Computed properties of Y2CoO4 (I4/mmm)

Y2CoO4 was derived from Nd2CoO4 (I4/mmm) by replacing Nd by Y.

The geometry is from PBE (VASP, 520 eV cutoff) under symmetry constraints. Values from the machine-learned potential MACE-MPA-0 follow a separate relaxation.

Computing times, on virtual CPUs of a shared server
Method | k-points | One run
PBE (VASP) | 9×9×9 | 96 s on 4 CPUs
MACE-MPA-0 | n/a | under 1 s on 1 CPU
One run is the wall time to compute the 7-atom cell from scratch, at fixed geometry with those k-points, plus any analysis of its bands, orbitals and charges, which differs between methods.

A machine-learned potential finds that this structure, once disturbed, distorts and gains at least 179 meV per atom. The density of states is a broadened average over interpolated bands, and can be 20% or more from the value at the Fermi level itself. PBE often misses the gap of magnetic compounds like this one. The spins were started parallel, and another order may lie lower.

Formation energy (eV/atom): PBE gives −2.567
Spin moment per atom (μB): PBE gives 0.21
Volume per atom (Å³): PBE gives 11.91, MACE-MPA-0 gives 12.30
Density of states at E_F (states/eV per atom): PBE gives 0.30

It has no band gap in PBE, and the states at the Fermi level are mainly Co d.

At 0 K, MACE-MPA-0 finds it unstable against strain.

The crystal is tetragonal (I4/mmm). Its primitive cell in extended XYZ format, in Å:
7
Lattice="0 -3.7218 0 -3.7218 0 0 1.8609 -1.8609 -6.0164" pbc="T T T"
O -1.861 -1.861 -3.817
O 0 -3.722 -2.2
O 0 -1.861 0
O -1.861 0 0
Co 0 0 0
Y -1.861 -1.861 -1.644
Y 0 -3.722 -4.373